Relaxed structures: SnSe

Films of SnSe with (001) faces were cut to different thicknesses. Each has the bulk's composition, and bare surfaces. The in-plane lattice was held at the bulk's, and all atoms relaxed.

The (001) surface of SnSe (Fm-3m), 15.0 Å film, relaxed in r2SCAN (VASP):
10
Lattice="4.2538 0 0 0 4.2538 0 0 0 25.0322" pbc="T T F"
Se 0 0 6.598
Sn 2.127 2.127 6.598
Sn 0 0 9.403
Se 2.127 2.127 9.402
Se 0 0 12.516
Sn 2.127 2.127 12.516
Sn 0 0 15.629
Se 2.127 2.127 15.63
Se 0 0 18.434
Sn 2.127 2.127 18.434
